Relaxed structures: TeO3

In TeO3, a fraction x of the Te atoms was replaced by W. Every composition used one cell of 16 atoms with 4 of these sites, and the atoms and the lattice relaxed.

WTe3O12 (R-3), relaxed in PBEsol (VASP) (doubtful: two programs disagree under PBEsol):
{"group": "R-3", "cell": {"a": 5.015, "c": 26.301}, "sites": [["O", "18f", 0.001, 0.6149, 0.8748], ["O", "18f", 0.0016, 0.3633, 0.6251], ["Te", "3a", 0, 0, 0], ["Te", "6c", 0, 0, 0.2508], ["W", "3b", 0, 0, 0.5]]}

W3TeO12 (R-3), relaxed in PBEsol (VASP) (doubtful: two programs disagree under PBEsol):
{"group": "R-3", "cell": {"a": 5.191, "c": 26.331}, "sites": [["O", "18f", 0.0014, 0.573, 0.3753], ["O", "18f", 0.0015, 0.4084, 0.1249], ["Te", "3b", 0, 0, 0.5], ["W", "3a", 0, 0, 0], ["W", "6c", 0, 0, 0.2491]]}

WO3 (R-3c), relaxed in PBEsol (VASP) (doubtful: two programs disagree under PBEsol):
{"group": "R-3c", "cell": {"a": 5.328, "c": 13.192}, "sites": [["O", "18e", 0, 0.4565, 0.25], ["W", "6b", 0, 0, 0]]}
